Crystal record: BeHg3S4 (I-42m)

The starting structure is a calculated one from the Open Quantum Materials Database.

Structure relaxed by r2SCAN in our DFT code. Also run on that structure: the hybrid HSE06 (VASP).

Computing times, on virtual CPUs of a shared AMD EPYC server
Method | k-points | One run
r2SCAN (our DFT code) | 6×6×6 | 44 s on 1 CPU
r2SCAN (VASP) | 6×6×6 | not given
TASK (VASP) | 6×6×6 | not given
mBJ (VASP) | 6×6×6 | not given
DD-PBE0 (VASP) | 3×3×3 | not given
HSE06 (VASP) | 3×3×3 | not given
One run is the wall time to compute the 8-atom cell from scratch, at fixed geometry with those k-points, plus any analysis of its bands, orbitals and charges, which differs between methods. One run of DD-PBE0 (VASP) leaves out the run for its permittivity.

Spin-orbit coupling is left out of the properties listed below, though the crystal holds Hg. The formation energy's elemental references include the S8 molecule. For the thermal conductivity, force constants were fitted to randomly displaced supercells, with k-meshes of their own, for the phonons' Boltzmann equation with three-phonon, four-phonon and isotope scattering. The crystal is perfect, ordered and at its 0 K volume, and conduction and scattering by electrons are left out. With r2SCAN or PBEsol, half of about 90 measured crystals came within a fifth and nine in ten within a factor of 2, not counting the softest and most anharmonic, for which no value is given. Heat that tunnels between modes is added, by Wigner's formula. A random alloy can conduct several times less than an ordered one, and tens of times less if its masses differ widely. A learned potential lacks long-range dipole forces, and is typically 10 to 25% from DFT.

data_BeHg3S4
_symmetry_space_group_name_H-M 'I-42m'
_symmetry_Int_Tables_number 121
_cell_length_a 5.661
_cell_length_b 5.661
_cell_length_c 11.189
_cell_angle_alpha 90
_cell_angle_beta 90
_cell_angle_gamma 90
loop_
_atom_site_label
_atom_site_fract_x
_atom_site_fract_y
_atom_site_fract_z
Be1 0 0 0.5
S1 0.2836 0.2836 0.11
Hg1 0 0 0
Hg2 0 0.5 0.25

Property | Method and value
Band gap (eV) | r2SCAN gives 0.79, HSE06 gives 1.41
Formation energy (eV/atom) | r2SCAN gives −0.456
Volume per atom (Å³) | r2SCAN gives 22.41
Mean lattice thermal conductivity at 300 K (W/(m K)) | r2SCAN gives 0.776

In r2SCAN the gap is direct; the valence edge is mainly S p; the conduction edge is mainly Hg s and S s. In VASP, r2SCAN gives a mean lattice thermal conductivity at 300 K of 0.682 W/(m K). PBEsol in the program VASP disagrees on the mean lattice thermal conductivity at 300 K, giving 1.137 W/(m K). All-electron LDA in the program FLEUR disagrees on the band gap, giving 0.29 eV.

At 0 K, r2SCAN finds no imaginary vibration at the zone centre.